Relaxed structures: WMoSi4

Biaxial strain was applied to WMoSi4 in the (001) plane. Positive strain is tensile. Indices refer to the conventional cell of the ordered crystal (P2). On the hexagonal axes of the simpler crystal in which Mo and W aren't told apart, (001) is of the type {10-10}. The atoms and the rest of the lattice relaxed, so that the only stress is the imposed one.

WMoSi4 (P2), -1% biaxial strain in the (001) plane, relaxed in PBEsol (GPAW):
{"group": "P2", "cell": {"a": 4.535, "b": 6.528, "c": 7.976, "beta": 90.02}, "sites": [["Mo", "1a", 0, 0.5, 0], ["Mo", "1b", 0, 0.167, 0.5], ["Mo", "1d", 0.5, 0.4998, 0.5], ["Si", "2e", 0.0041, 0.1673, 0.168], ["Si", "2e", 0.0046, 0.4993, 0.3324], ["Si", "2e", 0.2491, 0.8327, 0.0864], ["Si", "2e", 0.2498, 0.8333, 0.4148], ["Si", "2e", 0.4949, 0.4998, 0.1685], ["Si", "2e", 0.4957, 0.1677, 0.3327], ["W", "1c", 0.5, 0.1667, 0], ["W", "2e", 0.2502, 0.8332, 0.7496]]}

WMoSi4 (P2), +1% biaxial strain in the (001) plane, relaxed in PBEsol (GPAW):
{"group": "P2", "cell": {"a": 4.626, "b": 6.66, "c": 7.896, "beta": 90.02}, "sites": [["Mo", "1a", 0, 0.5, 0], ["Mo", "1b", 0, 0.167, 0.5], ["Mo", "1d", 0.5, 0.4998, 0.5], ["Si", "2e", 0.004, 0.1671, 0.168], ["Si", "2e", 0.0046, 0.4996, 0.3323], ["Si", "2e", 0.2492, 0.8328, 0.0857], ["Si", "2e", 0.2498, 0.8332, 0.4154], ["Si", "2e", 0.4949, 0.4999, 0.1686], ["Si", "2e", 0.4958, 0.1674, 0.3326], ["W", "1c", 0.5, 0.1668, 0], ["W", "2e", 0.2502, 0.8332, 0.7497]]}

WMoSi4 (P2), +2% biaxial strain in the (001) plane, relaxed in PBEsol (GPAW):
{"group": "P2", "cell": {"a": 4.672, "b": 6.726, "c": 7.862, "beta": 90.02}, "sites": [["Mo", "1a", 0, 0.4999, 0], ["Mo", "1b", 0, 0.1671, 0.5], ["Mo", "1d", 0.5, 0.4998, 0.5], ["Si", "2e", 0.004, 0.167, 0.168], ["Si", "2e", 0.0046, 0.4997, 0.3322], ["Si", "2e", 0.2493, 0.8328, 0.0854], ["Si", "2e", 0.2498, 0.8332, 0.4156], ["Si", "2e", 0.4949, 0.4999, 0.1686], ["Si", "2e", 0.4959, 0.1674, 0.3326], ["W", "1c", 0.5, 0.1668, 0], ["W", "2e", 0.2501, 0.8332, 0.7498]]}

WMoSi4 (P2), +2% biaxial strain in the (001) plane, other dimensions held, relaxed in PBEsol (GPAW):
{"group": "P2", "cell": {"a": 4.672, "b": 6.726, "c": 7.934, "beta": 90.01}, "sites": [["Mo", "1a", 0, 0.4999, 0], ["Mo", "1b", 0, 0.1671, 0.5], ["Mo", "1d", 0.5, 0.4997, 0.5], ["Si", "2e", 0.0038, 0.167, 0.168], ["Si", "2e", 0.0045, 0.4997, 0.3322], ["Si", "2e", 0.2493, 0.8329, 0.0854], ["Si", "2e", 0.2498, 0.8332, 0.4156], ["Si", "2e", 0.495, 0.4999, 0.1686], ["Si", "2e", 0.4959, 0.1674, 0.3326], ["W", "1c", 0.5, 0.1669, 0], ["W", "2e", 0.2501, 0.8332, 0.7497]]}
